Relaxed structures: Cd2Os2O7

A uniaxial stress strained Cd2Os2O7 along [111]. Positive strain is tensile. Indices refer to the conventional cell of the ordered crystal (Fd-3m). The atoms and the rest of the lattice relaxed, so that the only stress is the imposed one.

Cd2Os2O7 (Fd-3m), relaxed in PBEsol (VASP):
{"group": "Fd-3m", "origin": 2, "cell": {"a": 10.187}, "sites": [["Cd", "16d", 0, 0, 0.5], ["O", "8b", 0.125, 0.125, 0.625], ["O", "48f", 0.0685, 0.375, 0.375], ["Os", "16c", 0, 0, 0]]}

Cd2Os2O7 (Fd-3m), relaxed in r2SCAN (VASP):
{"group": "Fd-3m", "origin": 2, "cell": {"a": 10.208}, "sites": [["Cd", "16c", 0, 0, 0], ["O", "8a", 0.125, 0.125, 0.125], ["O", "48f", 0.0686, 0.375, 0.875], ["Os", "16d", 0, 0, 0.5]]}

Cd2Os2O7 (Fd-3m), -1% uniaxial strain along [111], relaxed in PBEsol (VASP):
{"group": "R-3m", "cell": {"a": 7.224, "c": 17.468}, "sites": [["Cd", "3b", 0, 0, 0.5], ["Cd", "9e", 0, 0.5, 0], ["O", "6c", 0, 0, 0.3746], ["O", "18h", 0.0747, 0.5373, 0.6067], ["O", "18h", 0.0758, 0.5379, 0.8562], ["Os", "3a", 0, 0, 0], ["Os", "9d", 0, 0.5, 0.5]]}

Cd2Os2O7 (Fd-3m), -1% uniaxial strain along [111], relaxed in r2SCAN (VASP):
{"group": "R-3m", "cell": {"a": 7.239, "c": 17.504}, "sites": [["Cd", "3b", 0, 0, 0.5], ["Cd", "9e", 0, 0.5, 0], ["O", "6c", 0, 0, 0.3745], ["O", "18h", 0.0747, 0.5373, 0.6066], ["O", "18h", 0.0756, 0.5378, 0.8562], ["Os", "3a", 0, 0, 0], ["Os", "9d", 0, 0.5, 0.5]]}

Cd2Os2O7 (Fd-3m), -2% uniaxial strain along [111], relaxed in PBEsol (VASP):
{"group": "R-3m", "cell": {"a": 7.245, "c": 17.291}, "sites": [["Cd", "3b", 0, 0, 0.5], ["Cd", "9e", 0, 0.5, 0], ["O", "6c", 0, 0, 0.3741], ["O", "18h", 0.0738, 0.5369, 0.6073], ["O", "18h", 0.0764, 0.5382, 0.856], ["Os", "3a", 0, 0, 0], ["Os", "9d", 0, 0.5, 0.5]]}

Cd2Os2O7 (Fd-3m), -2% uniaxial strain along [111], relaxed in r2SCAN (VASP):
{"group": "R-3m", "cell": {"a": 7.261, "c": 17.327}, "sites": [["Cd", "3b", 0, 0, 0.5], ["Cd", "9e", 0, 0.5, 0], ["O", "6c", 0, 0, 0.374], ["O", "18h", 0.0739, 0.537, 0.6072], ["O", "18h", 0.0761, 0.538, 0.8562], ["Os", "3a", 0, 0, 0], ["Os", "9d", 0, 0.5, 0.5]]}

Cd2Os2O7 (Fd-3m), -3% uniaxial strain along [111], relaxed in PBEsol (VASP):
{"group": "R-3m", "cell": {"a": 7.266, "c": 17.115}, "sites": [["Cd", "3b", 0, 0, 0.5], ["Cd", "9e", 0, 0.5, 0], ["O", "6c", 0, 0, 0.3736], ["O", "18h", 0.0727, 0.5363, 0.608], ["O", "18h", 0.077, 0.5385, 0.8558], ["Os", "3a", 0, 0, 0], ["Os", "9d", 0, 0.5, 0.5]]}

Cd2Os2O7 (Fd-3m), -3% uniaxial strain along [111], relaxed in r2SCAN (VASP):
{"group": "R-3m", "cell": {"a": 7.283, "c": 17.15}, "sites": [["Cd", "3b", 0, 0, 0.5], ["Cd", "9e", 0, 0.5, 0], ["O", "6c", 0, 0, 0.3735], ["O", "18h", 0.0729, 0.5365, 0.6078], ["O", "18h", 0.0766, 0.5383, 0.8559], ["Os", "3a", 0, 0, 0], ["Os", "9d", 0, 0.5, 0.5]]}

Cd2Os2O7 (Fd-3m), -3% uniaxial strain along [111], other dimensions held, relaxed in PBEsol (VASP):
{"group": "R-3m", "cell": {"a": 7.203, "c": 17.115}, "sites": [["Cd", "3b", 0, 0, 0.5], ["Cd", "9e", 0, 0.5, 0], ["O", "6c", 0, 0, 0.3739], ["O", "18h", 0.071, 0.5355, 0.6081], ["O", "18h", 0.075, 0.5375, 0.8559], ["Os", "3a", 0, 0, 0], ["Os", "9d", 0, 0.5, 0.5]]}

Cd2Os2O7 (Fd-3m), -3% uniaxial strain along [111], other dimensions held, relaxed in r2SCAN (VASP):
{"group": "R-3m", "cell": {"a": 7.218, "c": 17.15}, "sites": [["Cd", "3b", 0, 0, 0.5], ["Cd", "9e", 0, 0.5, 0], ["O", "6c", 0, 0, 0.3738], ["O", "18h", 0.0713, 0.5356, 0.608], ["O", "18h", 0.0748, 0.5374, 0.8561], ["Os", "3a", 0, 0, 0], ["Os", "9d", 0, 0.5, 0.5]]}
